Hf3S2Se2Te2 (P3m1)

The starting structure is that of HfSe2 (P-3m1), with 1/3 of the Se replaced by Te and 1/3 of the Se replaced by S in one ordered arrangement.

We optimised the atoms and lattice with plane-wave r2SCAN+D3(BJ) in VASP, keeping the symmetry. We then ran the hybrid HSE06+D3(BJ) (VASP) and LDA (Quantum ESPRESSO) on the result. For comparison we relaxed it with rev-vdW-DF2 (VASP).

Computing times, on virtual CPUs of a shared Intel Xeon server
Method | k-points | One run
r2SCAN+D3(BJ) (VASP) | 9×9×2 | not given
r2SCAN+D3(BJ) (GPAW) | 9×9×2 | 3.4 min on 4 CPUs
rev-vdW-DF2 (VASP) | 9×9×2 | not given
LDA (Quantum ESPRESSO) | 9×9×2 | not given
MS2 (VASP) | 9×9×2 | not given
v2-sregTM (VASP) | 9×9×2 | not given
HSEsol (VASP) | 8×8×2 | not given
HSE06+D3(BJ) (VASP) | 8×8×2 | not given
One run is the wall time to compute the 9-atom cell from scratch, at fixed geometry with those k-points, plus any analysis of its bands, orbitals and charges, which differs between methods. HSEsol (VASP) takes its exact exchange from every second k-point along each axis. HSE06+D3(BJ) (VASP) takes its exact exchange from every second k-point along each axis.

The formation energy's elemental references include the S8 molecule. HSE06+D3(BJ) tends to make a metal's bands too wide and its moments too large, so a GGA is often nearer to measurement. The density of states is a broadened average over interpolated bands, and can be 20% or more from the value at the Fermi level itself. The k-mesh alone can make changes of about 3% in the density of states, so its trend here is hardly resolved.

Trigonal, P3m1 (No. 156), with a = 3.766 Å, c = 18.963 Å
S 1c (2/3, 1/3, 0.0833), 1a (0, 0, 0.5908)
Se 1a (0, 0, 0.2441), 1c (2/3, 1/3, 0.7444)
Te 1c (2/3, 1/3, 0.4216), 1a (0, 0, 0.9159)
Hf 1b (1/3, 2/3, 0.0151), 1b (1/3, 2/3, 0.3232), 1b (1/3, 2/3, 0.6617)

Property | Method and value
Formation energy (eV/atom) | r2SCAN+D3(BJ) gives −1.463, rev-vdW-DF2 gives −1.285
Volume per atom (Å³) | r2SCAN+D3(BJ) gives 25.88, rev-vdW-DF2 gives 25.51
Density of states at E_F (states/eV per atom) | r2SCAN+D3(BJ) gives 0.16, HSE06+D3(BJ) gives 0.08, rev-vdW-DF2 gives 0.24, LDA gives 0.24

It has no band gap in r2SCAN+D3(BJ), and the states at the Fermi level are mainly Hf d. It has none in HSEsol or HSE06+D3(BJ) either.